Relaxed structures: SbAs4

In SbAs4, one Sb atom in 6 was replaced by Si or Bi. All runs used one cell of 30 atoms, in which the atoms and the lattice relaxed.

SbAs4 (C2/m), relaxed in PBE (GPAW):
{"group": "C2/m", "cell": {"a": 7.644, "b": 3.934, "c": 16.224, "beta": 94.88}, "sites": [["As", "4i", 0.0146, 0, 0.639], ["As", "4i", 0.0859, 0.5, 0.1709], ["As", "4i", 0.1158, 0.5, 0.4485], ["As", "4i", 0.218, 0, 0.2584], ["Sb", "4i", 0.1698, 0, 0.9437]]}

Si substituting for Sb in SbAs4 (C2/m), 1 in 6, relaxed in PBE (GPAW):
30
Lattice="-3.8584 -5.8413 0.0583 -3.8584 5.8413 0.0583 0.9469 0 -15.981" pbc="T T T"
Sb -4.376 -1.807 -15.15
Sb -0.33 0 -15.118
Sb -4.376 1.807 -15.15
As -2.435 -3.891 -13.263
As -2.368 0 -13.257
As -2.435 3.891 -13.263
As -1.46 -1.951 -11.865
As -1.46 1.951 -11.865
As -5.358 0 -11.818
As -3.342 -1.945 -10.167
As 0.492 0 -10.224
As -3.342 1.945 -10.167
As -2.436 -3.892 -8.771
As -2.429 0 -8.761
As -2.436 3.892 -8.771
As -4.307 -3.889 -7.068
As -4.305 0 -7.065
As -4.307 3.889 -7.068
As -3.4 -1.942 -5.654
As -3.4 1.942 -5.654
As -7.231 0 -5.63
As -1.397 0 -4.072
As -5.285 -1.972 -3.964
As -5.285 1.972 -3.964
As -4.306 -3.945 -2.591
As -4.306 3.945 -2.591
As -4.527 0 -2.491
Sb -2.5 -1.934 -0.864
Sb -2.5 1.934 -0.864
Si -6.404 0 -0.817

Bi substituting for Sb in SbAs4 (C2/m), 1 in 6, relaxed in PBE (GPAW):
30
Lattice="-3.8456 -5.9078 0.079 -3.8456 5.9078 0.079 1.0265 0 -16.2206" pbc="T T T"
Sb -0.381 0 -15.274
Sb -4.165 -2.001 -15.16
Sb -4.165 2.001 -15.16
As -2.319 -3.935 -13.367
As -2.347 0 -13.364
As -2.319 3.935 -13.367
As -1.415 -1.967 -11.972
As -1.415 1.967 -11.972
As -5.241 0 -11.895
As 0.562 0 -10.359
As -3.299 -1.969 -10.278
As -3.299 1.969 -10.278
As -2.387 -3.939 -8.883
As -2.391 0 -8.886
As -2.387 3.939 -8.883
As -4.267 -3.942 -7.184
As -4.27 0 -7.188
As -4.267 3.942 -7.184
As -3.361 -1.972 -5.798
As -3.361 1.972 -5.798
As -7.218 0 -5.699
As -1.43 0 -4.166
As -5.244 -1.954 -4.103
As -5.244 1.954 -4.103
As -4.365 -3.929 -2.693
As -4.285 0 -2.732
As -4.365 3.929 -2.693
Sb -2.491 -1.981 -0.853
Sb -2.491 1.981 -0.853
Bi -6.342 0 -0.795
